CaIn2O4 (Fd-3m)

CaIn2O4 was built from CdIn2O4 (Fd-3m) by replacing Cd by Ca.

The geometry is from r2SCAN (our DFT code, 500 eV cutoff) under symmetry constraints. Values from the hybrid HSE06 (VASP) follow a separate relaxation.

Computing times, on virtual CPUs of a shared AMD EPYC server
Method | k-points | One run
r2SCAN (our DFT code) | 5×5×5 | 27 s on 1 CPU
r2SCAN (VASP) | 5×5×5 | not given
LAK (VASP) | 5×5×5 | not given
MGGAC (VASP) | 5×5×5 | not given
M05 (VASP) | 3×3×3 | not given
HSE06 (VASP) | 3×3×3 | not given
HSE06+BSE (VASP) | 5×5×5 | not given
One run is the wall time to compute the 14-atom cell from scratch, at fixed geometry with those k-points, plus any analysis of its bands, orbitals and charges, which differs between methods. Semilocal runs correct the energies, forces and stresses of HSE06 (VASP) for a coarse k-mesh, and a single run's time leaves them out. The time of a method with +BSE in its name includes its semilocal bands and screening, but not the run whose gap it borrows.

For the thermal conductivity, force constants were fitted to randomly displaced supercells, with k-meshes of their own, for the phonons' Boltzmann equation with three-phonon, four-phonon and isotope scattering. The crystal is perfect, ordered and at its 0 K volume, and conduction and scattering by electrons are left out. With r2SCAN or PBEsol, half of about 90 measured crystals came within a fifth and nine in ten within a factor of 2, not counting the softest and most anharmonic, for which no value is given. Heat that tunnels between modes is added, by Wigner's formula. A learned potential lacks long-range dipole forces, and is typically 10 to 25% from DFT. The HSE06 k-mesh is coarse, which can put its gap about 0.05 eV off.

The crystal is cubic (Fd-3m). Its primitive cell in extended XYZ format, in Å:
14
Lattice="0 4.64 4.64 4.64 0 4.64 4.64 4.64 0" pbc="T T T"
O 8.25 8.25 8.25
O 3.35 3.35 3.35
O 3.35 5.93 5.93
O 8.25 5.67 5.67
O 5.67 5.67 8.25
O 5.93 5.93 3.35
O 5.93 3.35 5.93
O 5.67 8.25 5.67
Ca 6.96 6.96 6.96
Ca 4.64 4.64 4.64
In 1.16 1.16 1.16
In 1.16 3.48 3.48
In 3.48 3.48 1.16
In 3.48 1.16 3.48

Band gap (eV): r2SCAN gives 2.64, HSE06 gives 3.56
Formation energy (eV/atom): r2SCAN gives −2.248, HSE06 gives −2.087
Volume per atom (Å³): r2SCAN gives 14.27, HSE06 gives 14.28
Mean lattice thermal conductivity at 300 K (W/(m K)): r2SCAN gives 14.7

In r2SCAN the gap is direct; the valence edge is mainly O p. M05 typically makes a semiconductor's gap 0.8 eV too wide. The hybrid M05 in the program VASP disagrees on the band gap, giving 4.57 eV. Excitons were added by the Bethe-Salpeter equation (HSE06+BSE, in VASP), on r2SCAN bands moved rigidly to the gap of HSE06. The equation's k-mesh and limited bands can put its refractive index 5% off, or 10% near the absorption edge. HSE06's gap is often 1 to 3 eV too narrow in a wide-gap crystal, and about 1 eV in a thin film, which puts the excitons too low by as much, and an index up to 15% too high. In HSE06+BSE, the mean refractive index at 589 nm is 2.01.

At 0 K, r2SCAN finds no imaginary vibration at the zone centre.